Relaxed structures: InGaAl2N4

A uniaxial stress strained InGaAl2N4 along [001]. Positive strain is tensile. Indices refer to the conventional cell of the ordered crystal (Cm). The atoms and the rest of the lattice relaxed, so that the only stress is the imposed one.

InGaAl2N4 (Cm), relaxed in PBE+D4 (CP2K):
{"group": "Cm", "cell": {"a": 11.946, "b": 3.224, "c": 11.236, "beta": 117.94}, "sites": [["Al", "2a", 0.0078, 0.5, 0.9273], ["Al", "2a", 0.0097, 0, 0.173], ["Al", "2a", 0.2459, 0, 0.4474], ["Al", "2a", 0.249, 0.5, 0.2139], ["Ga", "2a", 0.4938, 0, 0.4088], ["Ga", "2a", 0.4942, 0.5, 0.6643], ["In", "2a", 0.2527, 0.5, 0.699], ["In", "2a", 0.2561, 0, 0.9679], ["N", "2a", 0.1754, 0, 0.7548], ["N", "2a", 0.1826, 0.5, 0.0287], ["N", "2a", 0.1829, 0.5, 0.4856], ["N", "2a", 0.1925, 0, 0.2626], ["N", "2a", 0.4285, 0, 0.5464], ["N", "2a", 0.4329, 0.5, 0.2928], ["N", "2a", 0.4558, 0.5, 0.8201], ["N", "2a", 0.4602, 0, 0.0675]]}

InGaAl2N4 (Cm), +1.5% uniaxial strain along [001], relaxed in PBE (VASP):
{"group": "Cm", "cell": {"a": 12.027, "b": 3.234, "c": 11.481, "beta": 118.46}, "sites": [["Al", "2a", 0.0068, 0.5, 0.927], ["Al", "2a", 0.0089, 0, 0.1722], ["Al", "2a", 0.2466, 0, 0.4476], ["Al", "2a", 0.2491, 0.5, 0.2137], ["Ga", "2a", 0.4938, 0.5, 0.6638], ["Ga", "2a", 0.4949, 0, 0.4086], ["In", "2a", 0.2511, 0.5, 0.6989], ["In", "2a", 0.2538, 0, 0.9667], ["N", "2a", 0.1759, 0, 0.7563], ["N", "2a", 0.1828, 0.5, 0.0299], ["N", "2a", 0.1847, 0.5, 0.488], ["N", "2a", 0.1928, 0, 0.2638], ["N", "2a", 0.4301, 0, 0.5459], ["N", "2a", 0.4341, 0.5, 0.2928], ["N", "2a", 0.4554, 0.5, 0.8187], ["N", "2a", 0.4591, 0, 0.0661]]}

InGaAl2N4 (Cm), +1.5% uniaxial strain along [001], relaxed in PBE+D4 (CP2K):
{"group": "Cm", "cell": {"a": 11.959, "b": 3.21, "c": 11.41, "beta": 118.4}, "sites": [["Al", "2a", 0.0072, 0.5, 0.9275], ["Al", "2a", 0.0092, 0, 0.1727], ["Al", "2a", 0.2462, 0, 0.447], ["Al", "2a", 0.2488, 0.5, 0.2136], ["Ga", "2a", 0.494, 0, 0.4088], ["Ga", "2a", 0.4941, 0.5, 0.6645], ["In", "2a", 0.2519, 0.5, 0.6981], ["In", "2a", 0.2548, 0, 0.9669], ["N", "2a", 0.1761, 0, 0.7561], ["N", "2a", 0.1827, 0.5, 0.0301], ["N", "2a", 0.1838, 0.5, 0.4868], ["N", "2a", 0.1927, 0, 0.2637], ["N", "2a", 0.4294, 0, 0.5458], ["N", "2a", 0.4333, 0.5, 0.2923], ["N", "2a", 0.456, 0.5, 0.8194], ["N", "2a", 0.4598, 0, 0.0666]]}

InGaAl2N4 (Cm), +3% uniaxial strain along [001], relaxed in PBE (VASP):
{"group": "Cm", "cell": {"a": 12.039, "b": 3.221, "c": 11.651, "beta": 118.91}, "sites": [["Al", "2a", 0.2511, 0, 0.7866], ["Al", "2a", 0.2531, 0.5, 0.5527], ["Al", "2a", 0.4916, 0.5, 0.8281], ["Al", "2a", 0.4938, 0, 0.0728], ["Ga", "2a", 0.0048, 0.5, 0.5916], ["Ga", "2a", 0.0062, 0, 0.3362], ["In", "2a", 0.2476, 0.5, 0.0342], ["In", "2a", 0.2495, 0, 0.3018], ["N", "2a", 0.0413, 0.5, 0.9346], ["N", "2a", 0.0442, 0, 0.1816], ["N", "2a", 0.0656, 0, 0.7076], ["N", "2a", 0.0691, 0.5, 0.4546], ["N", "2a", 0.307, 0.5, 0.7352], ["N", "2a", 0.3145, 0, 0.5109], ["N", "2a", 0.3171, 0, 0.9689], ["N", "2a", 0.3234, 0.5, 0.2426]]}

InGaAl2N4 (Cm), +3% uniaxial strain along [001], relaxed in PBE+D4 (CP2K):
{"group": "Cm", "cell": {"a": 11.969, "b": 3.197, "c": 11.579, "beta": 118.85}, "sites": [["Al", "2a", 0.0065, 0.5, 0.9276], ["Al", "2a", 0.0087, 0, 0.1725], ["Al", "2a", 0.2464, 0, 0.4467], ["Al", "2a", 0.2486, 0.5, 0.2132], ["Ga", "2a", 0.494, 0.5, 0.6646], ["Ga", "2a", 0.4941, 0, 0.4088], ["In", "2a", 0.2512, 0.5, 0.6973], ["In", "2a", 0.2534, 0, 0.966], ["N", "2a", 0.1768, 0, 0.7573], ["N", "2a", 0.1828, 0.5, 0.0312], ["N", "2a", 0.1846, 0.5, 0.4879], ["N", "2a", 0.193, 0, 0.2647], ["N", "2a", 0.4303, 0, 0.5454], ["N", "2a", 0.4337, 0.5, 0.2919], ["N", "2a", 0.4564, 0.5, 0.8189], ["N", "2a", 0.4595, 0, 0.0659]]}

InGaAl2N4 (Cm), +4.5% uniaxial strain along [001], relaxed in PBE (VASP):
{"group": "Cm", "cell": {"a": 12.05, "b": 3.21, "c": 11.821, "beta": 119.37}, "sites": [["Al", "2a", 0.0056, 0.5, 0.9273], ["Al", "2a", 0.0079, 0, 0.1716], ["Al", "2a", 0.2471, 0, 0.447], ["Al", "2a", 0.2486, 0.5, 0.2131], ["Ga", "2a", 0.4938, 0.5, 0.6637], ["Ga", "2a", 0.4954, 0, 0.408], ["In", "2a", 0.2499, 0.5, 0.6976], ["In", "2a", 0.251, 0, 0.9649], ["N", "2a", 0.1773, 0, 0.7585], ["N", "2a", 0.183, 0.5, 0.0322], ["N", "2a", 0.1863, 0.5, 0.4901], ["N", "2a", 0.1933, 0, 0.2657], ["N", "2a", 0.4317, 0, 0.5451], ["N", "2a", 0.4347, 0.5, 0.2921], ["N", "2a", 0.4561, 0.5, 0.8182], ["N", "2a", 0.4584, 0, 0.0648]]}

InGaAl2N4 (Cm), +4.5% uniaxial strain along [001], relaxed in PBE+D4 (CP2K):
{"group": "Cm", "cell": {"a": 11.979, "b": 3.186, "c": 11.747, "beta": 119.31}, "sites": [["Al", "2a", 0.2517, 0, 0.7871], ["Al", "2a", 0.2534, 0.5, 0.5535], ["Al", "2a", 0.4919, 0.5, 0.8279], ["Al", "2a", 0.4941, 0, 0.0723], ["Ga", "2a", 0.0058, 0.5, 0.5914], ["Ga", "2a", 0.006, 0, 0.3354], ["In", "2a", 0.2481, 0.5, 0.0349], ["In", "2a", 0.2494, 0, 0.3035], ["N", "2a", 0.0408, 0.5, 0.9348], ["N", "2a", 0.0432, 0, 0.1814], ["N", "2a", 0.0659, 0, 0.7083], ["N", "2a", 0.0689, 0.5, 0.4549], ["N", "2a", 0.3068, 0.5, 0.7344], ["N", "2a", 0.3146, 0, 0.511], ["N", "2a", 0.317, 0, 0.9677], ["N", "2a", 0.3224, 0.5, 0.2416]]}

InGaAl2N4 (Cm), +4.5% uniaxial strain along [001], other dimensions held, relaxed in PBE (VASP):
{"group": "Cm", "cell": {"a": 12.134, "b": 3.248, "c": 11.821, "beta": 119.07}, "sites": [["Al", "2a", 0.2513, 0, 0.787], ["Al", "2a", 0.2529, 0.5, 0.5528], ["Al", "2a", 0.4918, 0.5, 0.8285], ["Al", "2a", 0.494, 0, 0.0726], ["Ga", "2a", 0.0044, 0.5, 0.5922], ["Ga", "2a", 0.0059, 0, 0.3363], ["In", "2a", 0.2486, 0.5, 0.0346], ["In", "2a", 0.2498, 0, 0.3017], ["N", "2a", 0.0417, 0.5, 0.9349], ["N", "2a", 0.0442, 0, 0.1813], ["N", "2a", 0.0655, 0, 0.7077], ["N", "2a", 0.0688, 0.5, 0.4545], ["N", "2a", 0.307, 0.5, 0.7349], ["N", "2a", 0.3139, 0, 0.5103], ["N", "2a", 0.3171, 0, 0.9685], ["N", "2a", 0.323, 0.5, 0.2422]]}

InGaAl2N4 (Cm), +4.5% uniaxial strain along [001], other dimensions held, relaxed in PBE+D4 (CP2K):
{"group": "Cm", "cell": {"a": 12.064, "b": 3.223, "c": 11.747, "beta": 118.99}, "sites": [["Al", "2a", 0.2518, 0, 0.7871], ["Al", "2a", 0.2535, 0.5, 0.5534], ["Al", "2a", 0.4918, 0.5, 0.828], ["Al", "2a", 0.4937, 0, 0.0723], ["Ga", "2a", 0.0051, 0, 0.3355], ["Ga", "2a", 0.0058, 0.5, 0.5914], ["In", "2a", 0.2477, 0.5, 0.0344], ["In", "2a", 0.2487, 0, 0.3027], ["N", "2a", 0.0411, 0.5, 0.9345], ["N", "2a", 0.0433, 0, 0.181], ["N", "2a", 0.0663, 0, 0.708], ["N", "2a", 0.0693, 0.5, 0.4545], ["N", "2a", 0.3072, 0.5, 0.735], ["N", "2a", 0.3149, 0, 0.5114], ["N", "2a", 0.3172, 0, 0.9684], ["N", "2a", 0.3224, 0.5, 0.2422]]}
